Relaxed structures: BaGe2

In BaGe2, a fraction x of the Ge atoms was replaced by Si. Every composition used one cell of 6 atoms with 4 of these sites, and the atoms and the lattice relaxed.

BaSi2 (I41/amd), relaxed in PBEsol (GPAW):
{"group": "I4_1/amd", "origin": 2, "cell": {"a": 4.597, "c": 14.069}, "sites": [["Ba", "4b", 0, 0.25, 0.375], ["Si", "8e", 0, 0.25, 0.7917]]}
